Relaxed structures: Sr4PbSe5

In Sr4PbSe5, a fraction x of the Se atoms was replaced by Te. Every composition used one cell of 10 atoms with 5 of these sites, and the atoms and the lattice relaxed.

Sr4PbSe5 (I4/m), relaxed in SOGGA11 (VASP):
{"group": "I4/m", "cell": {"a": 9.961, "c": 6.284}, "sites": [["Pb", "2a", 0, 0, 0], ["Se", "2b", 0, 0, 0.5], ["Se", "8h", 0.0984, 0.7031, 0], ["Sr", "8h", 0.1002, 0.701, 0.5]]}

Sr4PbTe3Se2 (Cm), relaxed in SOGGA11 (VASP):
{"group": "Cm", "cell": {"a": 14.585, "b": 6.543, "c": 10.331, "beta": 134.79}, "sites": [["Pb", "2a", 0.0134, 0, 0.0204], ["Se", "2a", 0.0979, 0, 0.3966], ["Se", "2a", 0.2962, 0, 0.1951], ["Sr", "2a", 0.0884, 0.5, 0.3898], ["Sr", "2a", 0.2004, 0, 0.8011], ["Sr", "2a", 0.3101, 0.5, 0.2081], ["Sr", "2a", 0.385, 0, 0.5776], ["Te", "2a", 0.0034, 0.5, 0.9974], ["Te", "2a", 0.2061, 0.5, 0.8034], ["Te", "2a", 0.3991, 0.5, 0.6106]]}

Sr4PbTe5 (I4/m), relaxed in SOGGA11 (VASP):
{"group": "I4/m", "cell": {"a": 10.594, "c": 6.681}, "sites": [["Pb", "2a", 0, 0, 0], ["Sr", "8h", 0.0985, 0.7002, 0.5], ["Te", "2b", 0, 0, 0.5], ["Te", "8h", 0.0979, 0.7065, 0]]}
